Relaxed structures: Ta2MoO6

In Ta2MoO6, every Ta atom was replaced by V or W. Each began in the structure of Ta2MoO6, and the atoms and the lattice relaxed within its symmetry.

Ta2MoO6 (P-31m), spin-polarized, unstable to distortion according to a learned potential, relaxed in PBEsol (VASP) (doubtful):
{"group": "P-31m", "cell": {"a": 5.159, "c": 4.463}, "sites": [["Mo", "1b", 0, 0, 0.5], ["O", "6k", 0, 0.3365, 0.2426], ["Ta", "2c", "1/3", "2/3", 0]]}

Ta2MoO6 (P-31m), spin-polarized, unstable to distortion according to a learned potential, relaxed in PBEsol+U (our DFT code):
{"group": "P-31m", "cell": {"a": 5.179, "c": 4.588}, "sites": [["Mo", "1b", 0, 0, 0.5], ["O", "6k", 0, 0.3451, 0.2354], ["Ta", "2c", "1/3", "2/3", 0]]}

Ta2MoO6 (P-31m), spin-polarized, unstable to distortion according to a learned potential, relaxed in vdW-DF2 (VASP):
{"group": "P-31m", "cell": {"a": 5.321, "c": 4.607}, "sites": [["Mo", "1b", 0, 0, 0.5], ["O", "6k", 0, 0.3422, 0.237], ["Ta", "2c", "1/3", "2/3", 0]]}

Ta2MoO6 (P-31m), spin-polarized, unstable to distortion according to a learned potential, relaxed in HSE03 (our DFT code):
{"group": "P-31m", "cell": {"a": 5.178, "c": 4.584}, "sites": [["Mo", "1b", 0, 0, 0.5], ["O", "6k", 0, 0.3436, 0.2346], ["Ta", "2c", "1/3", "2/3", 0]]}

Ta2MoO6 (P-31m), spin-polarized, unstable to distortion according to a learned potential, relaxed in HSE06 (our DFT code):
{"group": "P-31m", "cell": {"a": 5.177, "c": 4.584}, "sites": [["Mo", "1b", 0, 0, 0.5], ["O", "6k", 0, 0.3437, 0.2344], ["Ta", "2c", "1/3", "2/3", 0]]}

V2MoO6 (P-31m), spin-polarized, relaxed in PBEsol (VASP):
{"group": "P-31m", "cell": {"a": 4.822, "c": 4.447}, "sites": [["Mo", "1b", 0, 0, 0.5], ["O", "6k", 0, 0.3293, 0.2419], ["V", "2c", "1/3", "2/3", 0]]}

V2MoO6 (P-31m), spin-polarized, relaxed in PBEsol+U (our DFT code):
{"group": "P-31m", "cell": {"a": 4.872, "c": 4.437}, "sites": [["Mo", "1b", 0, 0, 0.5], ["O", "6k", 0, 0.3307, 0.2398], ["V", "2c", "1/3", "2/3", 0]]}

V2MoO6 (P-31m), spin-polarized, relaxed in vdW-DF2 (VASP):
{"group": "P-31m", "cell": {"a": 4.974, "c": 4.529}, "sites": [["Mo", "1b", 0, 0, 0.5], ["O", "6k", 0, 0.3302, 0.2412], ["V", "2c", "1/3", "2/3", 0]]}

V2MoO6 (P-31m), spin-polarized, relaxed in HSE03 (our DFT code):
{"group": "P-31m", "cell": {"a": 4.906, "c": 4.36}, "sites": [["Mo", "1b", 0, 0, 0.5], ["O", "6k", 0, 0.3215, 0.2487], ["V", "2c", "1/3", "2/3", 0]]}

V2MoO6 (P-31m), spin-polarized, relaxed in HSE06 (our DFT code):
{"group": "P-31m", "cell": {"a": 4.909, "c": 4.356}, "sites": [["Mo", "1b", 0, 0, 0.5], ["O", "6k", 0, 0.3209, 0.2491], ["V", "2c", "1/3", "2/3", 0]]}

W2MoO6 (P-31m), unstable to distortion according to a learned potential, relaxed in PBEsol (VASP):
{"group": "P-31m", "cell": {"a": 4.801, "c": 4.851}, "sites": [["Mo", "1b", 0, 0, 0.5], ["O", "6k", 0, 0.3225, 0.2557], ["W", "2c", "1/3", "2/3", 0]]}

W2MoO6 (P-31m), unstable to distortion according to a learned potential, relaxed in vdW-DF2 (VASP):
{"group": "P-31m", "cell": {"a": 4.981, "c": 4.91}, "sites": [["Mo", "1b", 0, 0, 0.5], ["O", "6k", 0, 0.3225, 0.2537], ["W", "2c", "1/3", "2/3", 0]]}

W2MoO6 (P-31m), unstable to distortion according to a learned potential, relaxed in HSE03 (our DFT code):
{"group": "P-31m", "cell": {"a": 4.773, "c": 4.852}, "sites": [["Mo", "1b", 0, 0, 0.5], ["O", "6k", 0, 0.321, 0.2574], ["W", "2c", "1/3", "2/3", 0]]}

W2MoO6 (P-31m), unstable to distortion according to a learned potential, relaxed in HSE06 (our DFT code):
{"group": "P-31m", "cell": {"a": 4.764, "c": 4.857}, "sites": [["Mo", "1b", 0, 0, 0.5], ["O", "6k", 0, 0.3208, 0.2583], ["W", "2c", "1/3", "2/3", 0]]}

V2MoO6 (P-31m), held on the lattice of Ta2MoO6, spin-polarized, relaxed in r2SCAN (our DFT code):
{"group": "P-31m", "cell": {"a": 5.186, "c": 4.547}, "sites": [["Mo", "1b", 0, 0, 0.5], ["O", "6k", 0, 0.3233, 0.2371], ["V", "2c", "1/3", "2/3", 0]]}

V2MoO6 (P-31m), held on the lattice of Ta2MoO6, spin-polarized, relaxed in PBEsol (VASP):
{"group": "P-31m", "cell": {"a": 5.157, "c": 4.463}, "sites": [["Mo", "1b", 0, 0, 0.5], ["O", "6k", 0, 0.3241, 0.2372], ["V", "2c", "1/3", "2/3", 0]]}

V2MoO6 (P-31m), held on the lattice of Ta2MoO6, spin-polarized, relaxed in vdW-DF2 (VASP):
{"group": "P-31m", "cell": {"a": 5.322, "c": 4.603}, "sites": [["Mo", "1b", 0, 0, 0.5], ["O", "6k", 0, 0.3261, 0.2358], ["V", "2c", "1/3", "2/3", 0]]}

V2MoO6 (P-31m), held on the lattice of Ta2MoO6, spin-polarized, relaxed in HSE03 (our DFT code):
{"group": "P-31m", "cell": {"a": 5.179, "c": 4.583}, "sites": [["Mo", "1b", 0, 0, 0.5], ["O", "6k", 0, 0.3112, 0.2474], ["V", "2c", "1/3", "2/3", 0]]}

V2MoO6 (P-31m), held on the lattice of Ta2MoO6, spin-polarized, relaxed in HSE06 (our DFT code):
{"group": "P-31m", "cell": {"a": 5.176, "c": 4.584}, "sites": [["Mo", "1b", 0, 0, 0.5], ["O", "6k", 0, 0.311, 0.2477], ["V", "2c", "1/3", "2/3", 0]]}
